Relaxed structures: AgCuO2

The crystal structure of AgCuO2 was changed from Pmmm to Pmna or C2/m. The composition was held, and the atoms and the lattice relaxed within each structure's symmetry.

AgCuO2 (Pmmm), relaxed in vdW-DF-C09 (SIESTA):
{"group": "Pmmm", "cell": {"a": 2.86, "b": 3.3, "c": 5.379}, "sites": [["Ag", "1a", 0, 0, 0], ["Cu", "1h", 0.5, 0.5, 0.5], ["O", "2r", 0, 0.5, 0.2667]]}
